Relaxed structures: InGaAs2

In InGaAs2, one In atom in 7 was replaced by Mg, Sn or Pb. All runs used one cell of 28 atoms, in which the atoms and the lattice relaxed.

Mg substituting for In in InGaAs2 (R3m), 1 in 7, relaxed in r2SCAN (VASP):
{"group": "R3", "cell": {"a": 10.944, "c": 20.58}, "sites": [["As", "3a", 0, 0, 0.0653], ["As", "3a", 0, 0, 0.5757], ["As", "9b", 0.0479, 0.8084, 0.7329], ["As", "9b", 0.0482, 0.8097, 0.2424], ["As", "9b", 0.1432, 0.4277, 0.5753], ["As", "9b", 0.1486, 0.4363, 0.0652], ["Ga", "3a", 0, 0, 0.9459], ["Ga", "9b", 0.0467, 0.8115, 0.6139], ["Ga", "9b", 0.1421, 0.4273, 0.9472], ["In", "9b", 0.0529, 0.8118, 0.1139], ["In", "9b", 0.14, 0.4253, 0.4467], ["Mg", "3a", 0, 0, 0.4505]]}

Mg substituting for In in InGaAs2 (R3m), 1 in 7, relaxed in PBEsol (GPAW):
{"group": "R3", "cell": {"a": 10.932, "c": 20.565}, "sites": [["As", "3a", 0, 0, 0.2202], ["As", "3a", 0, 0, 0.7094], ["As", "9b", 0.0456, 0.2302, 0.887], ["As", "9b", 0.0492, 0.2391, 0.3777], ["As", "9b", 0.1413, 0.7146, 0.2187], ["As", "9b", 0.1432, 0.715, 0.7104], ["Ga", "3a", 0, 0, 0.3402], ["Ga", "9b", 0.0483, 0.2397, 0.0057], ["Ga", "9b", 0.1442, 0.7131, 0.3383], ["In", "9b", 0.048, 0.2415, 0.5058], ["In", "9b", 0.1457, 0.72, 0.8384], ["Mg", "3a", 0, 0, 0.8342]]}

Sn substituting for In in InGaAs2 (R3m), 1 in 7, relaxed in r2SCAN (VASP):
{"group": "R3", "cell": {"a": 11.048, "c": 20.571}, "sites": [["As", "3a", 0, 0, 0.3626], ["As", "3a", 0, 0, 0.8514], ["As", "9b", 0.0471, 0.2376, 0.5185], ["As", "9b", 0.0475, 0.239, 0.0296], ["As", "9b", 0.1427, 0.7142, 0.8524], ["As", "9b", 0.1444, 0.7162, 0.3629], ["Ga", "3a", 0, 0, 0.4822], ["Ga", "9b", 0.0471, 0.2368, 0.1501], ["Ga", "9b", 0.1413, 0.7151, 0.4823], ["In", "9b", 0.0495, 0.237, 0.6471], ["In", "9b", 0.1418, 0.7124, 0.9809], ["Sn", "3a", 0, 0, 0.9819]]}

Sn substituting for In in InGaAs2 (R3m), 1 in 7, relaxed in PBEsol (GPAW):
{"group": "R3", "cell": {"a": 11.038, "c": 20.528}, "sites": [["As", "3a", 0, 0, 0.2192], ["As", "3a", 0, 0, 0.7091], ["As", "9b", 0.0466, 0.2373, 0.3759], ["As", "9b", 0.0476, 0.2395, 0.8863], ["As", "9b", 0.1426, 0.7143, 0.7098], ["As", "9b", 0.1447, 0.7163, 0.2196], ["Ga", "3a", 0, 0, 0.3394], ["Ga", "9b", 0.0473, 0.2366, 0.0074], ["Ga", "9b", 0.1417, 0.7154, 0.3398], ["In", "9b", 0.0496, 0.237, 0.5041], ["In", "9b", 0.1416, 0.7121, 0.838], ["Sn", "3a", 0, 0, 0.8391]]}

Pb substituting for In in InGaAs2 (R3m), 1 in 7, relaxed in r2SCAN (VASP):
{"group": "R3", "cell": {"a": 11.069, "c": 20.64}, "sites": [["As", "3a", 0, 0, 0.2983], ["As", "3a", 0, 0, 0.7798], ["As", "9b", 0.0476, 0.8083, 0.4476], ["As", "9b", 0.0485, 0.81, 0.9571], ["As", "9b", 0.1364, 0.4202, 0.7778], ["As", "9b", 0.1439, 0.4287, 0.2897], ["Ga", "3a", 0, 0, 0.6602], ["Ga", "9b", 0.0482, 0.8077, 0.3287], ["Ga", "9b", 0.1426, 0.4276, 0.6588], ["In", "9b", 0.0464, 0.8102, 0.8286], ["In", "9b", 0.1444, 0.4303, 0.1612], ["Pb", "3a", 0, 0, 0.1627]]}
